Relaxed structures: SiS2

A uniaxial stress strained SiS2 along [100]. Positive strain is tensile. The atoms and the rest of the lattice relaxed, so that the only stress is the imposed one.

SiS2 (Ibam), -0.5% uniaxial strain along [100], relaxed in HSE06+D3 (VASP):
{"group": "Ibam", "cell": {"a": 5.538, "b": 10.202, "c": 5.534}, "sites": [["S", "8j", 0.2061, 0.1118, 0.5], ["Si", "4a", 0, 0, 0.25]]}

SiS2 (Ibam), -0.5% uniaxial strain along [100], relaxed in rev-vdW-DF2 (VASP):
{"group": "Ibam", "cell": {"a": 5.458, "b": 9.499, "c": 5.563}, "sites": [["S", "8j", 0.2157, 0.1197, 0.5], ["Si", "4a", 0, 0, 0.25]]}

SiS2 (Ibam), -0.5% uniaxial strain along [100], relaxed in r2SCAN+D3(BJ) (VASP):
{"group": "Ibam", "cell": {"a": 5.458, "b": 9.621, "c": 5.511}, "sites": [["S", "8j", 0.2127, 0.1178, 0.5], ["Si", "4a", 0, 0, 0.25]]}

SiS2 (Ibam), -1% uniaxial strain along [100], relaxed in HSE06+D3 (VASP):
{"group": "Ibam", "cell": {"a": 5.51, "b": 10.233, "c": 5.534}, "sites": [["S", "8j", 0.2068, 0.1116, 0.5], ["Si", "4a", 0, 0, 0.25]]}

SiS2 (Ibam), -1% uniaxial strain along [100], relaxed in rev-vdW-DF2 (VASP):
{"group": "Ibam", "cell": {"a": 5.43, "b": 9.541, "c": 5.562}, "sites": [["S", "8j", 0.2163, 0.1195, 0.5], ["Si", "4a", 0, 0, 0.25]]}

SiS2 (Ibam), -1% uniaxial strain along [100], relaxed in r2SCAN+D3(BJ) (VASP):
{"group": "Ibam", "cell": {"a": 5.43, "b": 9.66, "c": 5.51}, "sites": [["S", "8j", 0.2133, 0.1176, 0.5], ["Si", "4a", 0, 0, 0.25]]}

SiS2 (Ibam), -1.5% uniaxial strain along [100], relaxed in HSE06+D3 (VASP):
{"group": "Ibam", "cell": {"a": 5.482, "b": 10.263, "c": 5.534}, "sites": [["S", "8j", 0.2075, 0.1115, 0.5], ["Si", "4a", 0, 0, 0.25]]}

SiS2 (Ibam), -1.5% uniaxial strain along [100], relaxed in rev-vdW-DF2 (VASP):
{"group": "Ibam", "cell": {"a": 5.403, "b": 9.585, "c": 5.561}, "sites": [["S", "8j", 0.2169, 0.1192, 0.5], ["Si", "4a", 0, 0, 0.25]]}

SiS2 (Ibam), -1.5% uniaxial strain along [100], relaxed in r2SCAN+D3(BJ) (VASP):
{"group": "Ibam", "cell": {"a": 5.403, "b": 9.698, "c": 5.509}, "sites": [["S", "8j", 0.214, 0.1174, 0.5], ["Si", "4a", 0, 0, 0.25]]}

SiS2 (Ibam), -1.5% uniaxial strain along [100], other dimensions held, relaxed in HSE06+D3 (VASP):
{"group": "Ibam", "cell": {"a": 5.482, "b": 10.173, "c": 5.534}, "sites": [["S", "8j", 0.2078, 0.1122, 0.5], ["Si", "4a", 0, 0, 0.25]]}

SiS2 (Ibam), -1.5% uniaxial strain along [100], other dimensions held, relaxed in rev-vdW-DF2 (VASP) (doubtful: it relaxed to a cell whose proportions differ from the given one's by over 8%):
{"group": "Ibam", "cell": {"a": 5.403, "b": 9.461, "c": 5.564}, "sites": [["S", "8j", 0.2178, 0.1201, 0.5], ["Si", "4a", 0, 0, 0.25]]}

SiS2 (Ibam), -1.5% uniaxial strain along [100], other dimensions held, relaxed in r2SCAN+D3(BJ) (VASP):
{"group": "Ibam", "cell": {"a": 5.403, "b": 9.58, "c": 5.512}, "sites": [["S", "8j", 0.2147, 0.1183, 0.5], ["Si", "4a", 0, 0, 0.25]]}
